Monoclinic CaRu2S5O from first principles

CaRu2S5O was modelled from CaRu2O6 (P-31m) by replacing 83.3% of the O by S in an ordered pattern.

VASP relaxed the cell in PBEsol, with PBE PAW potentials (O, S, Ca_sv, Ru_pv), a 520 eV cutoff, Gaussian smearing of 0.1 eV. That geometry also served for r2SCAN (VASP). A copy was also relaxed with the machine-learned potential SevenNet-0.

Computing times, on virtual CPUs of a shared AMD EPYC server
Method | k-points | One run
PBEsol (VASP) | 7×7×7 | not given
r2SCAN (VASP) | 7×7×7 | not given
HSE06 (VASP) | 4×4×4 | not given
SevenNet-0 | n/a | under 1 s on 1 CPU
PBEsol+DMFT (w2dynamics) | 8×6×6 | 13 min on 8 CPUs
One run is the wall time to compute the 9-atom cell from scratch, at fixed geometry with those k-points, plus any analysis of its bands, orbitals and charges, which differs between methods. DMFT's k-points and times are for primitive cells, which can have fewer atoms, and one run covers its bands and all the iterations of its loop.

An atom moved by 0.9 Å as the cell relaxed, so its bonds may not be those that it was built with. The cell's proportions changed by 29% as it relaxed. The formation energy's elemental references include the S8 molecule. The density of states is a broadened average over interpolated bands, and can be 20% or more from the value at the Fermi level itself.

The crystal is monoclinic (Cm). Its primitive cell in POSCAR format:
CaRu2S5O
1.0
6.0718 0.095 0.045
-2.9536 5.3058 0.045
0.0439 0.0761 4.4407
S O Ca Ru
5 1 1 2
Direct
0.3607 0.9951 0.2332
0.5621 0.9793 0.8265
0.9951 0.3607 0.2332
0.9793 0.5621 0.8265
0.6996 0.6996 0.2951
0.3873 0.3873 0.7368
0.036 0.036 0.7942
0.3281 0.6518 0.5273
0.6518 0.3281 0.5273

Property | PBEsol | SevenNet-0 | r2SCAN
Formation energy (eV/atom) | −0.769 | −0.705 | n/a
Volume per atom (Å³) | 16.03 | 17.79 | n/a
Bulk modulus (GPa) | n/a | 78 | n/a
Density of states within 0.4 eV of E_F (states/eV per atom) | 0.45 | n/a | 0.41

It has no band gap in PBEsol, and the states at the Fermi level are mainly Ru d and S p. Dynamical mean-field theory (PBEsol+DMFT in w2dynamics; U = 4.8 eV and J = 0.62 eV on Ru d; a static U of 8 eV on O p and 3 eV on S p) describes the paramagnet at 600 K. Such results depend on U and J, and some true Mott insulators stay metals. The paramagnet is a Fermi liquid. It has a mass enhancement of 1.2 and no large unscreened d moment.

At 0 K, SevenNet-0 finds no imaginary vibration in a supercell of 72 atoms.